Crystal record: Ga5B2N5P2 (R3m)

This crystal was derived from Al5B2N5P2 (R3m; itself made from AlN by substitution) by replacing Al by Ga.

VASP relaxed the cell in r2SCAN+rVV10, with PBE PAW potentials (B, N, P, Ga_d), a 520 eV cutoff, Gaussian smearing of 0.1 eV. A copy was also relaxed with rev-vdW-DF2 (VASP).

Computing times, on virtual CPUs of a shared Intel Xeon server
Method | k-points | One run
r2SCAN+rVV10 (VASP) | 11×11×11 | 7.4 min on 16 CPUs
rev-vdW-DF2 (VASP) | 11×11×11 | 2.8 min on 16 CPUs
One run is the wall time to compute the 14-atom cell from scratch, at fixed geometry with those k-points, plus any analysis of its bands, orbitals and charges, which differs between methods.

An atom moved by 1.1 Å as the cell relaxed, so its bonds may not be those that it was built with. A machine-learned potential finds that this structure, once disturbed, distorts and gains at least 341 meV per atom. The formation energy's elemental references include orthorhombic P. The density of states is a broadened average over interpolated bands, and can be 20% or more from the value at the Fermi level itself.

Property | Method and value
Formation energy (eV/atom) | r2SCAN+rVV10 gives −0.002, rev-vdW-DF2 gives 0.040
Volume per atom (Å³) | r2SCAN+rVV10 gives 11.30, rev-vdW-DF2 gives 11.37
Density of states within 0.4 eV of E_F (states/eV per atom) | r2SCAN+rVV10 gives 0.27, rev-vdW-DF2 gives 0.26

It has no band gap in r2SCAN+rVV10.

The crystal is trigonal (R3m). Its primitive cell in extended XYZ format, in Å:
14
Lattice="3.0129 0 0 -1.5064 -2.6092 0 0 1.7395 -20.1316" pbc="T T T"
B 1.506 -0.87 -6.4
B 0 -1.739 -8.477
N 0 0 -0.511
N 1.506 -0.87 -2.942
N 0 -1.739 -6.901
N 1.506 -0.87 -12.353
N 1.506 0.87 -14.988
Ga 0 -1.739 -1.757
Ga 0 0 -4.23
Ga 0 0 -11.681
Ga 1.506 -0.87 -14.385
Ga 1.506 0.87 -19.436
P 0 0 -9.268
P 0 0 -17.525